KYSO (P2/m)

This crystal was modelled from KYS2 (R-3m) by replacing 50% of the S by O in an ordered pattern.

The geometry is from PBEsol (VASP, 520 eV cutoff) under symmetry constraints. Single-point runs followed with the hybrid HSE06@PBE (GPAW) and mBJ (VASP). Values from the machine-learned potential MACE-MPA-0 follow a separate relaxation.

Computing times, on virtual CPUs of a shared server
Method | k-points | One run
PBEsol (VASP) | 7×4×4 | not given
mBJ (VASP) | 7×4×4 | not given
HSE06@PBE (GPAW) | 4×2×2 | 2.1 min on 2 CPUs
MACE-MPA-0 | n/a | under 1 s on 1 CPU
One run is the wall time to compute the 8-atom cell from scratch, at fixed geometry with those k-points, plus any analysis of its bands, orbitals and charges, which differs between methods.

A machine-learned potential finds that this structure, once disturbed, distorts and gains at least 52 meV per atom. The formation energy's elemental references include the S8 molecule.

Property | Method and value
Band gap (eV) | PBEsol gives 2.13, HSE06@PBE gives 3.38, mBJ gives 3.52
Formation energy (eV/atom) | PBEsol gives −2.258, MACE-MPA-0 gives −2.257
Volume per atom (Å³) | PBEsol gives 21.55, MACE-MPA-0 gives 22.47
Bulk modulus (GPa) | PBEsol gives 54, MACE-MPA-0 gives 51
Harmonic-mean electron mass (m_e) | PBEsol gives 0.489, mBJ gives 0.671
Harmonic-mean hole mass (m_e) | PBEsol gives 0.52, mBJ gives 0.78
Mean electronic permittivity | PBEsol gives 4.34
Shear modulus (GPa) | PBEsol gives 38, MACE-MPA-0 gives 35
Debye temperature from elasticity (K) | PBEsol gives 394, MACE-MPA-0 gives 385

In PBEsol the gap is direct in this ordered cell; the valence edge is mainly S p; the conduction edge is mainly Y d.

At 0 K, PBEsol finds it unstable, with imaginary vibration at the zone centre (down to 86i cm⁻¹).

Monoclinic, P2/m (No. 10), with a = 6.420 Å, b = 3.705 Å, c = 7.568 Å, β = 106.8°
S 2m (0.739, 0, 0.229)
O 2n (0.220, 1/2, 0.126)
K 1f (0, 1/2, 1/2), 1g (1/2, 0, 1/2)
Y 1a (0, 0, 0), 1e (1/2, 1/2, 0)